Crystal record: Ca3Sc2Cr2As2O5 (I4/mmm)

This crystal was derived from Ba3Sc2Cr2As2O5 (I4/mmm) by replacing Ba by Ca.

VASP relaxed the cell in PBEsol, with PBE PAW potentials (O, Ca_sv, Sc_sv, Cr_pv, As), a 520 eV cutoff, Gaussian smearing of 0.1 eV. A copy was also relaxed with the machine-learned potential SevenNet-l3i5.

Computing times, on virtual CPUs of a shared AMD EPYC server
Method | k-points | One run
PBEsol (VASP) | 7×7×7 | not given
r2SCAN (VASP) | 7×7×7 | not given
SevenNet-l3i5 | n/a | under 1 s on 1 CPU
PBEsol+DMFT (w2dynamics) | 10×10×10 | 22 min on 8 CPUs
One run is the wall time to compute the 14-atom cell from scratch, at fixed geometry with those k-points, plus any analysis of its bands, orbitals and charges, which differs between methods. DMFT's k-points and times are for primitive cells, which can have fewer atoms, and one run covers its bands and all the iterations of its loop.

A machine-learned potential finds that this structure, once disturbed, distorts and gains at least 18 meV per atom. The density of states is a broadened average over interpolated bands, and can be 20% or more from the value at the Fermi level itself. Bulk Ca3Sc2Cr2As2O5 was computed with one antiparallel order, which can lower its symmetry. At its relaxed geometry under PBEsol, the parallel order ends about 100 meV per magnetic atom higher, and no other order was tried.

The crystal is tetragonal (I4/mmm). Its primitive cell in extended XYZ format, in Å:
14
Lattice="0 -3.989 0 0 0 -3.989 13.0919 -1.9945 1.9945" pbc="T T T"
O 0 -1.995 -1.995
O 10.833 -3.989 -1.995
O 2.259 -1.995 0
O 10.833 -1.995 0
O 2.259 -3.989 -1.995
Sc 1.984 -1.995 -1.995
Sc 11.108 -3.989 0
Cr 6.546 -3.989 -1.995
Cr 6.546 -1.995 0
As 5.098 -1.995 -1.995
As 7.994 -3.989 0
Ca 0 0 0
Ca 9.507 -1.995 -1.995
Ca 3.585 -3.989 0

Property | PBEsol | SevenNet-l3i5
Formation energy (eV/atom) | −2.282 | n/a
Volume per atom (Å³) | 14.88 | 16.27
Density of states within 0.4 eV of E_F (states/eV per atom) | 0.26 | n/a

It has no band gap in PBEsol, and the states at the Fermi level are mainly Cr d. Dynamical mean-field theory (PBEsol+DMFT in w2dynamics; U = 5.7 eV and J = 0.7 eV on Cr d; a static U of 2 eV on As p and 8 eV on O p) describes the paramagnet at 600 K. Such results depend on U and J, and some true Mott insulators stay metals. The paramagnet is a bad metal, in which d electrons of Cr scatter too strongly to form quasiparticles, so it has no mass enhancement. It has unscreened d moments of up to 3.2 μB.

At 0 K, SevenNet-l3i5 finds it unstable, with imaginary vibration at the zone centre (down to 128i cm⁻¹).